Relaxed structures: WTiCSi

In WTiCSi, every Ti atom was replaced by Nb, Hf or Ta. Each began in the structure of WTiCSi, and the atoms and the lattice relaxed within its symmetry.

WHfCSi (R3m), unstable to distortion according to a learned potential, relaxed in PBE (Quantum ESPRESSO):
{"group": "R3m", "cell": {"a": 3.237, "c": 19.018}, "sites": [["C", "3a", 0, 0, 0.2442], ["Hf", "3a", 0, 0, 0.9773], ["Si", "3a", 0, 0, 0.7577], ["W", "3a", 0, 0, 0.5207]]}

WHfCSi (R3m), held on the lattice of WTiCSi, relaxed in PBE (Quantum ESPRESSO):
{"group": "R3m", "cell": {"a": 3.068, "c": 19.335}, "sites": [["C", "3a", 0, 0, 0.2452], ["Hf", "3a", 0, 0, 0.9788], ["Si", "3a", 0, 0, 0.7559], ["W", "3a", 0, 0, 0.5202]]}
